Relaxed structures from a DFT study of Ga on Al's site in AlP (F-43m); neutral

They can include metastable forms, forms that only their symmetry keeps from distorting, and reference structures, such as a clean host or a free molecule. Many lattices were held, and may come from another functional.

A supercell with the defect (31 Al, 1 Ga and 32 P atoms), relaxed in r2SCAN:
64
Lattice="0 10.945 0 -10.945 0 0 0 0 10.945" pbc="T T T"
Al -5.472 0 0
Ga 0 0.001 0
Al -2.735 2.736 0.001
Al -5.472 5.473 0
Al 0 5.473 0
Al -8.209 8.21 0
P -9.577 1.368 1.369
P -4.105 1.368 1.369
P -6.842 4.103 1.369
P -1.369 4.104 1.369
P -9.577 6.84 1.369
P -4.104 6.841 1.369
P -6.841 9.576 1.369
P -1.369 9.576 1.369
Al -8.209 -0.001 2.735
Al -2.735 0.001 2.735
Al -5.472 2.737 2.736
Al 0 2.736 2.735
Al -8.208 5.473 2.736
Al -2.736 5.473 2.736
Al -10.944 8.21 2.735
Al -5.472 8.209 2.736
P -6.842 1.368 4.104
P -1.369 1.368 4.105
P -9.577 4.103 4.104
P -4.105 4.104 4.105
P -6.841 6.84 4.105
P -1.369 6.841 4.104
P -9.577 9.576 4.105
P -4.104 9.576 4.104
Al -5.472 0 5.472
Al 0 0 5.472
Al -8.208 2.737 5.472
Al -2.736 2.737 5.472
Al -5.472 5.473 5.472
Al 0 5.473 5.472
Al -8.208 8.209 5.472
Al -2.736 8.209 5.472
P -9.577 1.368 6.841
P -4.104 1.368 6.842
P -6.841 4.104 6.841
P -1.369 4.103 6.842
P -9.577 6.841 6.842
P -4.105 6.84 6.841
P -6.842 9.576 6.842
P -1.369 9.576 6.841
Al -8.209 0.001 8.209
Al -2.735 -0.001 8.209
Al -10.943 2.736 8.209
Al -5.472 2.737 8.208
Al -8.208 5.473 8.208
Al -2.736 5.473 8.208
Al -5.472 8.209 8.208
Al 0 8.21 8.209
P -6.841 1.368 9.577
P -1.369 1.368 9.577
P -9.577 4.104 9.577
P -4.104 4.103 9.577
P -6.842 6.841 9.577
P -1.369 6.84 9.577
P -9.577 9.576 9.577
P -4.105 9.576 9.577
Al -8.209 2.736 10.944
Al -2.735 8.21 10.944

A supercell with the defect (107 Al, 1 Ga and 108 P atoms), relaxed in r2SCAN:
216
Lattice="0 16.4175 0 -16.4175 0 0 0 0 16.4175" pbc="T T T"
Al -10.945 0 0
Al -5.472 0 0
Ga 0 0 0
Al -13.682 2.735 -0.001
Al -8.209 2.736 0
Al -2.735 2.735 0.001
Al -10.945 5.472 0
Al -5.472 5.472 0
Al 0 5.472 0
Al -13.681 8.209 0
Al -8.209 8.209 0
Al -2.736 8.209 0
Al -10.945 10.946 0
Al -5.472 10.946 0
Al 0 10.945 0
Al -13.682 13.683 0.001
Al -8.209 13.681 0
Al -2.735 13.682 -0.001
P -15.049 1.368 1.368
P -9.577 1.368 1.368
P -4.104 1.368 1.368
P -12.314 4.103 1.368
P -6.841 4.104 1.368
P -1.368 4.104 1.368
P -15.049 6.841 1.368
P -9.577 6.84 1.368
P -4.104 6.84 1.368
P -12.313 9.577 1.368
P -6.841 9.577 1.368
P -1.368 9.577 1.368
P -15.049 12.313 1.368
P -9.577 12.313 1.368
P -4.104 12.314 1.368
P -12.313 15.049 1.368
P -6.841 15.049 1.368
P -1.369 15.049 1.369
Al -13.682 -0.001 2.735
Al -8.209 0 2.736
Al -2.735 0.001 2.735
Al -10.945 2.736 2.736
Al -5.472 2.736 2.736
Al -0.001 2.735 2.735
Al -13.681 5.472 2.736
Al -8.209 5.472 2.736
Al -2.736 5.472 2.736
Al -10.945 8.209 2.736
Al -5.472 8.209 2.736
Al 0 8.209 2.736
Al -13.681 10.945 2.736
Al -8.209 10.945 2.736
Al -2.736 10.945 2.736
Al -10.945 13.681 2.736
Al -5.472 13.681 2.736
Al 0.001 13.682 2.735
P -12.314 1.368 4.103
P -6.841 1.368 4.104
P -1.368 1.368 4.104
P -15.049 4.103 4.103
P -9.577 4.104 4.104
P -4.105 4.104 4.105
P -12.313 6.84 4.104
P -6.841 6.841 4.104
P -1.368 6.84 4.104
P -15.05 9.577 4.104
P -9.577 9.577 4.104
P -4.104 9.577 4.104
P -12.313 12.313 4.105
P -6.841 12.313 4.104
P -1.368 12.314 4.104
P -15.049 15.049 4.104
P -9.577 15.049 4.104
P -4.104 15.049 4.104
Al -10.945 0 5.472
Al -5.472 0 5.472
Al 0 0 5.472
Al -13.681 2.736 5.472
Al -8.209 2.736 5.472
Al -2.736 2.736 5.472
Al -10.945 5.473 5.472
Al -5.472 5.473 5.473
Al 0 5.472 5.472
Al -13.681 8.209 5.472
Al -8.209 8.209 5.472
Al -2.736 8.209 5.472
Al -10.945 10.945 5.473
Al -5.472 10.945 5.472
Al 0 10.946 5.472
Al -13.681 13.681 5.472
Al -8.209 13.681 5.472
Al -2.736 13.681 5.472
P -15.049 1.368 6.841
P -9.577 1.368 6.84
P -4.104 1.368 6.841
P -12.313 4.104 6.841
P -6.841 4.104 6.841
P -1.368 4.104 6.841
P -15.05 6.84 6.84
P -9.577 6.841 6.841
P -4.104 6.841 6.841
P -12.313 9.577 6.841
P -6.841 9.577 6.841
P -1.368 9.577 6.841
P -15.05 12.313 6.841
P -9.577 12.313 6.841
P -4.104 12.313 6.841
P -12.313 15.049 6.841
P -6.841 15.049 6.841
P -1.368 15.049 6.841
Al -13.681 0 8.209
Al -8.209 0 8.209
Al -2.736 0 8.209
Al -10.945 2.736 8.209
Al -5.472 2.736 8.209
Al 0 2.736 8.209
Al -13.681 5.473 8.209
Al -8.209 5.473 8.209
Al -2.736 5.473 8.209
Al -10.945 8.209 8.209
Al -5.472 8.209 8.209
Al 0 8.209 8.209
Al -13.681 10.945 8.209
Al -8.209 10.945 8.209
Al -2.736 10.945 8.209
Al -10.945 13.681 8.209
Al -5.472 13.681 8.209
Al 0 13.681 8.209
P -12.313 1.368 9.577
P -6.84 1.368 9.577
P -1.368 1.368 9.577
P -15.05 4.104 9.577
P -9.577 4.104 9.577
P -4.104 4.104 9.577
P -12.313 6.841 9.577
P -6.841 6.841 9.577
P -1.368 6.84 9.577
P -15.05 9.577 9.577
P -9.577 9.577 9.577
P -4.104 9.577 9.577
P -12.313 12.313 9.577
P -6.841 12.313 9.577
P -1.368 12.313 9.577
P -15.049 15.049 9.577
P -9.577 15.049 9.577
P -4.104 15.049 9.577
Al -10.945 0 10.945
Al -5.472 0 10.945
Al 0 0 10.945
Al -13.681 2.736 10.945
Al -8.209 2.736 10.945
Al -2.736 2.736 10.945
Al -10.945 5.473 10.945
Al -5.472 5.473 10.945
Al 0 5.472 10.945
Al -13.681 8.209 10.945
Al -8.209 8.209 10.945
Al -2.736 8.209 10.945
Al -10.945 10.945 10.945
Al -5.472 10.945 10.945
Al 0 10.946 10.945
Al -13.681 13.681 10.945
Al -8.209 13.681 10.945
Al -2.736 13.681 10.945
P -15.049 1.368 12.313
P -9.577 1.368 12.313
P -4.104 1.368 12.314
P -12.313 4.104 12.313
P -6.841 4.104 12.313
P -1.368 4.103 12.314
P -15.05 6.84 12.313
P -9.577 6.841 12.313
P -4.104 6.841 12.313
P -12.313 9.577 12.313
P -6.841 9.577 12.313
P -1.368 9.577 12.313
P -15.049 12.314 12.314
P -9.577 12.313 12.313
P -4.105 12.313 12.313
P -12.314 15.049 12.314
P -6.841 15.049 12.313
P -1.368 15.049 12.313
Al -13.682 0.001 13.682
Al -8.209 0 13.681
Al -2.735 -0.001 13.682
Al -10.945 2.736 13.681
Al -5.472 2.736 13.681
Al 0.001 2.735 13.682
Al -13.681 5.473 13.681
Al -8.209 5.473 13.681
Al -2.736 5.472 13.681
Al -10.945 8.209 13.681
Al -5.472 8.209 13.681
Al 0 8.209 13.681
Al -13.681 10.945 13.681
Al -8.209 10.945 13.681
Al -2.736 10.945 13.681
Al -10.945 13.681 13.681
Al -5.472 13.681 13.681
Al -0.001 13.682 13.682
P -12.313 1.368 15.049
P -6.841 1.368 15.049
P -1.368 1.369 15.049
P -15.049 4.104 15.049
P -9.577 4.104 15.05
P -4.104 4.103 15.049
P -12.313 6.84 15.05
P -6.84 6.84 15.05
P -1.368 6.841 15.049
P -15.049 9.577 15.049
P -9.577 9.577 15.05
P -4.104 9.577 15.05
P -12.314 12.314 15.049
P -6.841 12.313 15.05
P -1.368 12.313 15.049
P -15.049 15.049 15.049
P -9.577 15.049 15.049
P -4.104 15.049 15.049

A supercell with the defect (31 Al, 1 Ga and 32 P atoms), relaxed in HSE06 with r2SCAN's correction to the forces for the k-mesh:
64
Lattice="0 10.9393 0 -10.9393 0 0 0 0 10.9393" pbc="T T T"
Al -5.469 0 0
Ga 0.001 0.001 -0.001
Al -8.204 2.735 -0.001
Al -2.734 2.735 0
Al -5.469 5.47 0
Al 0 5.47 0
Al -8.204 8.205 0
Al -2.734 8.205 -0.001
P -9.571 1.369 1.37
P -4.103 1.367 1.368
P -6.838 4.102 1.368
P -1.368 4.102 1.368
P -9.572 6.836 1.368
P -4.102 6.837 1.368
P -6.838 9.571 1.368
P -1.369 9.57 1.369
Al -8.204 0 2.734
Al -2.734 0.001 2.734
Al -5.469 2.735 2.734
Al 0 2.735 2.734
Al -8.204 5.47 2.734
Al -2.734 5.47 2.734
Al -5.469 8.205 2.734
Al 0.001 8.205 2.734
P -6.838 1.367 4.103
P -1.368 1.367 4.103
P -9.572 4.102 4.103
P -4.103 4.102 4.103
P -6.837 6.837 4.103
P -1.368 6.837 4.102
P -9.572 9.571 4.103
P -4.102 9.571 4.102
Al -5.469 0 5.469
Al 0 0 5.469
Al -8.204 2.735 5.469
Al -2.734 2.735 5.469
Al -5.469 5.47 5.469
Al 0 5.47 5.469
Al -8.204 8.205 5.469
Al -2.734 8.205 5.469
P -9.572 1.367 6.838
P -4.103 1.367 6.838
P -6.838 4.102 6.838
P -1.368 4.102 6.838
P -9.572 6.837 6.838
P -4.103 6.837 6.837
P -6.838 9.571 6.838
P -1.368 9.571 6.838
Al -8.204 0.001 8.204
Al -2.734 0 8.204
Al -5.469 2.735 8.204
Al 0.001 2.735 8.204
Al -8.204 5.47 8.204
Al -2.734 5.47 8.204
Al -5.469 8.205 8.204
Al 0 8.205 8.204
P -6.838 1.367 9.572
P -1.37 1.369 9.571
P -9.572 4.102 9.572
P -4.103 4.102 9.572
P -6.838 6.837 9.572
P -1.368 6.836 9.572
P -9.571 9.57 9.571
P -4.103 9.571 9.572

A supercell with the defect (31 Al, 1 Ga and 32 P atoms), relaxed in PBEsol with r2SCAN's correction to the forces for the k-mesh:
64
Lattice="0 10.9427 0 -10.9427 0 0 0 0 10.9427" pbc="T T T"
Al -5.471 0 0
Ga 0.001 0.001 0
Al -2.734 2.735 0
Al -5.471 5.472 -0.001
Al 0 5.472 0
Al -8.208 8.209 0
P -9.578 1.365 1.366
P -4.104 1.367 1.368
P -6.841 4.102 1.368
P -1.368 4.103 1.368
P -9.575 6.839 1.368
P -4.103 6.84 1.368
P -6.84 9.574 1.368
P -1.365 9.577 1.365
Al -8.208 0 2.734
Al -2.734 0.001 2.733
Al -5.471 2.736 2.735
Al 0 2.735 2.734
Al -8.207 5.472 2.735
Al -2.735 5.472 2.735
Al -10.942 8.209 2.733
Al -5.471 8.207 2.735
P -6.841 1.367 4.103
P -1.368 1.367 4.104
P -9.575 4.102 4.103
P -4.104 4.103 4.104
P -6.84 6.839 4.104
P -1.368 6.84 4.103
P -9.575 9.574 4.104
P -4.103 9.574 4.103
Al -5.471 0.001 5.471
Al 0 0 5.471
Al -8.207 2.736 5.471
Al -2.735 2.736 5.471
Al -5.471 5.472 5.471
Al 0 5.472 5.471
Al -8.207 8.207 5.471
Al -2.735 8.207 5.471
P -9.575 1.367 6.84
P -4.103 1.367 6.841
P -6.84 4.103 6.84
P -1.368 4.102 6.841
P -9.575 6.84 6.841
P -4.104 6.839 6.84
P -6.841 9.574 6.841
P -1.368 9.574 6.84
Al -8.208 0.001 8.208
Al -2.734 0 8.208
Al -10.942 2.734 8.208
Al -5.471 2.736 8.207
Al -8.207 5.472 8.207
Al -2.735 5.472 8.207
Al -5.471 8.207 8.206
Al 0 8.209 8.208
P -6.84 1.367 9.575
P -1.366 1.365 9.578
P -9.575 4.103 9.575
P -4.103 4.102 9.575
P -6.841 6.84 9.575
P -1.368 6.839 9.575
P -9.578 9.577 9.578
P -4.104 9.574 9.575
Al -8.208 2.734 10.942
Al -2.733 8.209 10.942
